Relaxed structures: Ti6SeO5

Biaxial strain was applied to Ti6SeO5 in the (10-10) plane. Positive strain is tensile. Indices refer to the conventional cell of the ordered crystal (P-62m). On the hexagonal axes of the simpler crystal in which Se and O aren't told apart, (10-10) is of the type {11-20}. The atoms and the rest of the lattice relaxed, so that the only stress is the imposed one.

Ti6SeO5 (P-62m), relaxed in N12 (VASP):
{"group": "P-62m", "cell": {"a": 5.037, "c": 5.757}, "sites": [["O", "1a", 0, 0, 0], ["O", "2c", "1/3", "2/3", 0], ["O", "2d", "1/3", "2/3", 0.5], ["Se", "1b", 0, 0, 0.5], ["Ti", "6i", 0, 0.6423, 0.2404]]}

Ti6SeO5 (P-62m), relaxed in r2SCAN+rVV10 (our DFT code):
{"group": "P-62m", "cell": {"a": 5.068, "c": 5.825}, "sites": [["O", "1a", 0, 0, 0], ["O", "2c", "1/3", "2/3", 0], ["O", "2d", "1/3", "2/3", 0.5], ["Se", "1b", 0, 0, 0.5], ["Ti", "6i", 0, 0.6428, 0.2402]]}

Ti6SeO5 (P-62m), -2% biaxial strain in the (10-10) plane, relaxed in r2SCAN (our DFT code):
{"group": "Amm2", "cell": {"a": 5.72, "b": 8.929, "c": 4.981}, "sites": [["O", "2a", 0, 0, 0.3287], ["O", "4d", 0, 0.1667, 0.8335], ["O", "4e", 0.5, 0.1677, 0.8339], ["Se", "2b", 0.5, 0, 0.3381], ["Ti", "4c", 0.2395, 0, 0.9759], ["Ti", "8f", 0.2411, 0.1795, 0.5116]]}

Ti6SeO5 (P-62m), -2% biaxial strain in the (10-10) plane, relaxed in PBEsol (our DFT code):
{"group": "Amm2", "cell": {"a": 5.671, "b": 8.876, "c": 4.948}, "sites": [["O", "2a", 0, 0, 0.3289], ["O", "4d", 0, 0.1667, 0.8338], ["O", "4e", 0.5, 0.1677, 0.834], ["Se", "2b", 0.5, 0, 0.3382], ["Ti", "4c", 0.2394, 0, 0.9749], ["Ti", "8f", 0.2409, 0.1797, 0.5119]]}

Ti6SeO5 (P-62m), -2% biaxial strain in the (10-10) plane, relaxed in r2SCAN+rVV10 (our DFT code):
{"group": "Amm2", "cell": {"a": 5.708, "b": 8.904, "c": 4.967}, "sites": [["O", "2a", 0, 0, 0.3291], ["O", "4d", 0, 0.1666, 0.8336], ["O", "4e", 0.5, 0.1676, 0.834], ["Se", "2b", 0.5, 0, 0.338], ["Ti", "4c", 0.2395, 0, 0.9757], ["Ti", "8f", 0.241, 0.1795, 0.5116]]}

Ti6SeO5 (P-62m), -1% biaxial strain in the (10-10) plane, relaxed in r2SCAN (our DFT code):
{"group": "Amm2", "cell": {"a": 5.778, "b": 8.866, "c": 5.031}, "sites": [["O", "2a", 0, 0, 0.3308], ["O", "4d", 0, 0.1667, 0.8334], ["O", "4e", 0.5, 0.1672, 0.8336], ["Se", "2b", 0.5, 0, 0.3356], ["Ti", "4c", 0.2398, 0, 0.9761], ["Ti", "8f", 0.2407, 0.179, 0.5119]]}

Ti6SeO5 (P-62m), -1% biaxial strain in the (10-10) plane, relaxed in PBEsol (our DFT code):
{"group": "Amm2", "cell": {"a": 5.729, "b": 8.81, "c": 4.998}, "sites": [["O", "2a", 0, 0, 0.3308], ["O", "4d", 0, 0.1667, 0.8335], ["O", "4e", 0.5, 0.1672, 0.8336], ["Se", "2b", 0.5, 0, 0.3357], ["Ti", "4c", 0.2397, 0, 0.9753], ["Ti", "8f", 0.2405, 0.1793, 0.5122]]}

Ti6SeO5 (P-62m), -1% biaxial strain in the (10-10) plane, relaxed in r2SCAN+rVV10 (our DFT code):
{"group": "Amm2", "cell": {"a": 5.767, "b": 8.841, "c": 5.017}, "sites": [["O", "2a", 0, 0, 0.3309], ["O", "4d", 0, 0.1667, 0.8334], ["O", "4e", 0.5, 0.1672, 0.8336], ["Se", "2b", 0.5, 0, 0.3356], ["Ti", "4c", 0.2398, 0, 0.976], ["Ti", "8f", 0.2406, 0.179, 0.5119]]}

Ti6SeO5 (P-62m), +1% biaxial strain in the (10-10) plane, relaxed in r2SCAN (our DFT code):
{"group": "Amm2", "cell": {"a": 5.895, "b": 8.744, "c": 5.133}, "sites": [["O", "2a", 0, 0, 0.6632], ["O", "4d", 0, 0.1666, 0.1664], ["O", "4e", 0.5, 0.1661, 0.1668], ["Se", "2b", 0.5, 0, 0.6689], ["Ti", "4c", 0.2409, 0, 0.0243], ["Ti", "8f", 0.2397, 0.1781, 0.4882]]}

Ti6SeO5 (P-62m), +1% biaxial strain in the (10-10) plane, relaxed in PBEsol (our DFT code):
{"group": "Amm2", "cell": {"a": 5.845, "b": 8.685, "c": 5.099}, "sites": [["O", "2a", 0, 0, 0.6635], ["O", "4d", 0, 0.1666, 0.1665], ["O", "4e", 0.5, 0.1662, 0.1668], ["Se", "2b", 0.5, 0, 0.6689], ["Ti", "4c", 0.2407, 0, 0.0248], ["Ti", "8f", 0.2395, 0.1784, 0.4878]]}

Ti6SeO5 (P-62m), +1% biaxial strain in the (10-10) plane, relaxed in r2SCAN+rVV10 (our DFT code):
{"group": "Amm2", "cell": {"a": 5.883, "b": 8.719, "c": 5.119}, "sites": [["O", "2a", 0, 0, 0.6635], ["O", "4d", 0, 0.1666, 0.1664], ["O", "4e", 0.5, 0.1662, 0.1668], ["Se", "2b", 0.5, 0, 0.6688], ["Ti", "4c", 0.2408, 0, 0.0242], ["Ti", "8f", 0.2396, 0.1781, 0.4882]]}

Ti6SeO5 (P-62m), +2% biaxial strain in the (10-10) plane, relaxed in r2SCAN (our DFT code):
{"group": "Amm2", "cell": {"a": 5.953, "b": 8.693, "c": 5.184}, "sites": [["O", "2a", 0, 0, 0.6584], ["O", "4d", 0, 0.1665, 0.1656], ["O", "4e", 0.5, 0.1656, 0.167], ["Se", "2b", 0.5, 0, 0.6711], ["Ti", "4c", 0.242, 0, 0.0256], ["Ti", "8f", 0.239, 0.1774, 0.4885]]}

Ti6SeO5 (P-62m), +2% biaxial strain in the (10-10) plane, relaxed in PBEsol (our DFT code):
{"group": "Amm2", "cell": {"a": 5.903, "b": 8.632, "c": 5.15}, "sites": [["O", "2a", 0, 0, 0.6591], ["O", "4d", 0, 0.1665, 0.1659], ["O", "4e", 0.5, 0.1656, 0.167], ["Se", "2b", 0.5, 0, 0.6712], ["Ti", "4c", 0.2416, 0, 0.0258], ["Ti", "8f", 0.2389, 0.1778, 0.4881]]}

Ti6SeO5 (P-62m), +2% biaxial strain in the (10-10) plane, relaxed in N12 (VASP):
{"group": "Amm2", "cell": {"a": 5.872, "b": 8.614, "c": 5.138}, "sites": [["O", "2a", 0, 0, 0.6598], ["O", "4d", 0, 0.1665, 0.1661], ["O", "4e", 0.5, 0.1657, 0.1669], ["Se", "2b", 0.5, 0, 0.6712], ["Ti", "4c", 0.2417, 0, 0.0255], ["Ti", "8f", 0.2394, 0.1778, 0.488]]}

Ti6SeO5 (P-62m), +2% biaxial strain in the (10-10) plane, relaxed in r2SCAN+rVV10 (our DFT code):
{"group": "Amm2", "cell": {"a": 5.941, "b": 8.669, "c": 5.169}, "sites": [["O", "2a", 0, 0, 0.6592], ["O", "4d", 0, 0.1665, 0.1658], ["O", "4e", 0.5, 0.1656, 0.167], ["Se", "2b", 0.5, 0, 0.671], ["Ti", "4c", 0.2417, 0, 0.0253], ["Ti", "8f", 0.239, 0.1775, 0.4884]]}

Ti6SeO5 (P-62m), +2% biaxial strain in the (10-10) plane, other dimensions held, relaxed in r2SCAN (our DFT code):
{"group": "Amm2", "cell": {"a": 5.953, "b": 8.803, "c": 5.184}, "sites": [["O", "2a", 0, 0, 0.6613], ["O", "4d", 0, 0.1666, 0.166], ["O", "4e", 0.5, 0.166, 0.1668], ["Se", "2b", 0.5, 0, 0.6694], ["Ti", "4c", 0.2414, 0, 0.0249], ["Ti", "8f", 0.2395, 0.1778, 0.4885]]}

Ti6SeO5 (P-62m), +2% biaxial strain in the (10-10) plane, other dimensions held, relaxed in PBEsol (our DFT code):
{"group": "Amm2", "cell": {"a": 5.903, "b": 8.745, "c": 5.15}, "sites": [["O", "2a", 0, 0, 0.6617], ["O", "4d", 0, 0.1665, 0.1662], ["O", "4e", 0.5, 0.166, 0.1668], ["Se", "2b", 0.5, 0, 0.6694], ["Ti", "4c", 0.2411, 0, 0.0253], ["Ti", "8f", 0.2394, 0.1782, 0.4881]]}

Ti6SeO5 (P-62m), +2% biaxial strain in the (10-10) plane, other dimensions held, relaxed in r2SCAN+rVV10 (our DFT code):
{"group": "Amm2", "cell": {"a": 5.941, "b": 8.778, "c": 5.169}, "sites": [["O", "2a", 0, 0, 0.6618], ["O", "4d", 0, 0.1666, 0.1661], ["O", "4e", 0.5, 0.166, 0.1668], ["Se", "2b", 0.5, 0, 0.6693], ["Ti", "4c", 0.2413, 0, 0.0247], ["Ti", "8f", 0.2395, 0.1779, 0.4884]]}
